Relaxed structures: HfTa4C5

The amount of N in HfTa4C5 was varied, by putting it in place of one C atom (site 1 of 3) in cells of 40 and 10 atoms. In each cell the atoms and the lattice relaxed.

HfTa4C5 (R-3m), relaxed in r2SCAN+rVV10:
{"group": "R-3m", "cell": {"a": 3.173, "c": 38.822}, "sites": [["C", "3a", 0, 0, 0], ["C", "6c", 0, 0, 0.2018], ["C", "6c", 0, 0, 0.3991], ["Hf", "3b", 0, 0, 0.5], ["Ta", "6c", 0, 0, 0.0985], ["Ta", "6c", 0, 0, 0.3]]}

N substituting for C (site 1 of 3) in HfTa4C5 (R-3m), 5% N, relaxed in r2SCAN:
{"group": "R-3m", "cell": {"a": 6.357, "c": 38.856}, "sites": [["C", "6c", 0, 0, 0.2021], ["C", "6c", 0, 0, 0.3996], ["C", "9e", 0, 0.5, 0], ["C", "18h", 0.0007, 0.5004, 0.7982], ["C", "18h", 0.0019, 0.5009, 0.6013], ["Hf", "3b", 0, 0, 0.5], ["Hf", "9d", 0, 0.5, 0.5], ["N", "3a", 0, 0, 0], ["Ta", "6c", 0, 0, 0.0983], ["Ta", "6c", 0, 0, 0.2999], ["Ta", "18h", 0.0028, 0.5014, 0.0985], ["Ta", "18h", 0.0115, 0.5057, 0.2998]]}

N substituting for C (site 1 of 3) in HfTa4C5 (R-3m), 5% N, relaxed in PBEsol:
{"group": "R-3m", "cell": {"a": 6.322, "c": 38.66}, "sites": [["C", "6c", 0, 0, 0.2021], ["C", "6c", 0, 0, 0.3995], ["C", "9e", 0, 0.5, 0], ["C", "18h", 0.0006, 0.5003, 0.7982], ["C", "18h", 0.0016, 0.5008, 0.6012], ["Hf", "3b", 0, 0, 0.5], ["Hf", "9d", 0, 0.5, 0.5], ["N", "3a", 0, 0, 0], ["Ta", "6c", 0, 0, 0.0985], ["Ta", "6c", 0, 0, 0.3], ["Ta", "18h", 0.0022, 0.5011, 0.0986], ["Ta", "18h", 0.0097, 0.5049, 0.2999]]}

N substituting for C (site 1 of 3) in HfTa4C5 (R-3m), 5% N, relaxed in r2SCAN+rVV10:
{"group": "R-3m", "cell": {"a": 6.345, "c": 38.784}, "sites": [["C", "6c", 0, 0, 0.2021], ["C", "6c", 0, 0, 0.3996], ["C", "9e", 0, 0.5, 0], ["C", "18h", 0.0007, 0.5004, 0.7982], ["C", "18h", 0.0019, 0.5009, 0.6013], ["Hf", "3b", 0, 0, 0.5], ["Hf", "9d", 0, 0.5, 0.5], ["N", "3a", 0, 0, 0], ["Ta", "6c", 0, 0, 0.0984], ["Ta", "6c", 0, 0, 0.2999], ["Ta", "18h", 0.0026, 0.5013, 0.0985], ["Ta", "18h", 0.0112, 0.5056, 0.2998]]}

N substituting for C (site 1 of 3) in HfTa4C5 (R-3m), 20% N, relaxed in r2SCAN:
10
Lattice="3.1786 0 0 -1.5893 -2.7527 0 0 1.8352 -12.9066" pbc="T T T"
Ta 0 0 -11.547
C 1.589 0.918 -10.38
Ta 1.589 -0.918 -9.122
C 0 0 -7.812
Hf 1.589 0.918 -6.453
C 1.589 -0.918 -5.095
Ta 0 0 -3.785
C 0 -1.835 -2.526
Ta 1.589 -0.918 -1.36
N 0 0 0

N substituting for C (site 1 of 3) in HfTa4C5 (R-3m), 20% N, relaxed in PBEsol:
10
Lattice="3.16 0 0 -1.58 -2.7366 0 0 1.8244 -12.8365" pbc="T T T"
Ta 0 0 -11.511
C 1.58 0.912 -10.323
Ta 1.58 -0.912 -9.066
C 0 0 -7.774
Hf 1.58 0.912 -6.418
C 1.58 -0.912 -5.063
Ta 0 0 -3.771
C 0 -1.824 -2.513
Ta 1.58 -0.912 -1.325
N 0 0 0

N substituting for C (site 1 of 3) in HfTa4C5 (R-3m), 20% N, relaxed in r2SCAN+rVV10:
10
Lattice="3.1723 0 0 -1.5862 -2.7473 0 0 1.8315 -12.8798" pbc="T T T"
Ta 0 0 -11.527
C 1.586 0.916 -10.359
Ta 1.586 -0.916 -9.103
C 0 0 -7.796
Hf 1.586 0.916 -6.44
C 1.586 -0.916 -5.084
Ta 0 0 -3.777
C 0 -1.832 -2.521
Ta 1.586 -0.916 -1.353
N 0 0 0
